Computed properties of LaSi2NbO8 (I-4m2)

This crystal was modelled from ScSi2NbO8 (I-4m2; itself made from ZrSiO4 by substitution) by replacing Sc by La.

Quantum ESPRESSO relaxed the cell in PBE, with PseudoDojo 0.4.1 norm-conserving PBE pseudopotentials, cutoffs of 90 Ry for the orbitals and 360 Ry for the density, and Gaussian smearing of 0.02 eV. That geometry also served for r2SCAN (GPAW). A copy was also relaxed with the machine-learned potential MACE-MPA-0.

Computing times, on virtual CPUs of a shared server
Method | k-points | One run
PBE (Quantum ESPRESSO) | 6×6×6 | 3.7 min on 8 CPUs
r2SCAN (GPAW) | 6×6×6 | not given
MACE-MPA-0 | n/a | under 1 s on 1 CPU
One run is the wall time to compute the 12-atom cell from scratch, at fixed geometry with those k-points, plus any analysis of its bands, orbitals and charges, which differs between methods.

The crystal is tetragonal (I-4m2). Its primitive cell in POSCAR format:
LaSi2NbO8
1.0
-3.4724 3.4724 3.0115
3.4724 -3.4724 3.0115
3.4724 3.4724 -3.0115
O Si La Nb
8 2 1 1
Direct
0.145 0.3412 0.8038
0.0563 0.722 0.6657
0.0563 0.3906 0.3343
0.5374 0.3412 0.1962
0.6588 0.4626 0.8038
0.6094 0.9437 0.6657
0.2779 0.9437 0.3343
0.6588 0.855 0.1962
0.5 0.5 0
0.25 0.75 0.5
0 0 0
0.75 0.25 0.5

Nb has 8 O at 2.17 to 2.18 Å.

Property | PBE | MACE-MPA-0 | r2SCAN
Band gap (eV) | 2.31 | n/a | 2.62
Formation energy (eV/atom) | −2.750 | −2.918 | n/a
Volume per atom (Å³) | 12.10 | 12.25 | n/a
Bulk modulus (GPa) | n/a | 162 | n/a

In PBE the gap is indirect; the valence edge is mainly O p; the conduction edge is mainly Nb d.

At 0 K, MACE-MPA-0 finds no imaginary vibration at the zone centre.